Relaxed structures: SiC

Shear strain was applied to SiC between [11-20] and [1-100]. The strain is the decrease of the right angle between them, in hundredths of a radian. Only the atoms relaxed in the strained cells.

SiC (R3m), +0.75% shear strain between [11-20] and [1-100], relaxed in r2SCAN (VASP):
10
Lattice="1.5486 2.6708 0 3.0773 0.0115 0 -1.5353 0.8826 -12.5883" pbc="T T T"
C 1.551 2.671 -11.962
Si 1.553 2.671 -10.074
C 0.014 1.777 -9.449
Si 0.01 1.777 -7.556
C 1.549 2.671 -6.924
Si 1.545 2.671 -5.037
C 1.535 0.894 -4.413
Si 1.537 0.894 -2.519
C 1.546 2.671 -1.888
Si 3.077 0.012 0

SiC (R3m), +0.75% shear strain between [11-20] and [1-100], relaxed in PBEsol (VASP):
10
Lattice="1.5501 2.6733 0 3.0802 0.0116 0 -1.5368 0.8834 -12.598" pbc="T T T"
C 1.553 2.673 -11.971
Si 1.555 2.673 -10.082
C 0.015 1.778 -9.457
Si 0.011 1.778 -7.562
C 1.55 2.673 -6.93
Si 1.546 2.673 -5.041
C 1.536 0.895 -4.416
Si 1.538 0.895 -2.521
C 1.548 2.673 -1.89
Si 3.08 0.012 0

SiC (R3m), +1.5% shear strain between [11-20] and [1-100], relaxed in r2SCAN (VASP):
10
Lattice="1.5586 2.6766 0 3.0773 0.0231 0 -1.532 0.8768 -12.5883" pbc="T T T"
C 1.564 2.676 -11.962
Si 1.568 2.676 -10.074
C 0.029 1.776 -9.449
Si 0.021 1.777 -7.556
C 1.559 2.677 -6.924
Si 1.551 2.677 -5.037
C 1.531 0.9 -4.413
Si 1.535 0.9 -2.519
C 1.554 2.677 -1.888
Si 3.076 0.023 0

SiC (R3m), +1.5% shear strain between [11-20] and [1-100], relaxed in PBEsol (VASP):
10
Lattice="1.5601 2.6791 0 3.0802 0.0231 0 -1.5334 0.8776 -12.598" pbc="T T T"
C 1.566 2.679 -11.971
Si 1.569 2.679 -10.082
C 0.03 1.778 -9.457
Si 0.021 1.778 -7.562
C 1.56 2.679 -6.93
Si 1.553 2.679 -5.041
C 1.532 0.901 -4.416
Si 1.535 0.901 -2.521
C 1.556 2.679 -1.89
Si 3.079 0.023 0

SiC (R3m), +2.25% shear strain between [11-20] and [1-100], relaxed in r2SCAN (VASP):
10
Lattice="1.5686 2.6823 0 3.0773 0.0346 0 -1.5287 0.871 -12.5883" pbc="T T T"
C 1.577 2.682 -11.962
Si 1.582 2.682 -10.074
C 0.043 1.776 -9.449
Si 0.031 1.776 -7.556
C 1.569 2.682 -6.924
Si 1.558 2.683 -5.037
C 1.527 0.906 -4.413
Si 1.533 0.906 -2.519
C 1.562 2.683 -1.888
Si 3.076 0.035 0
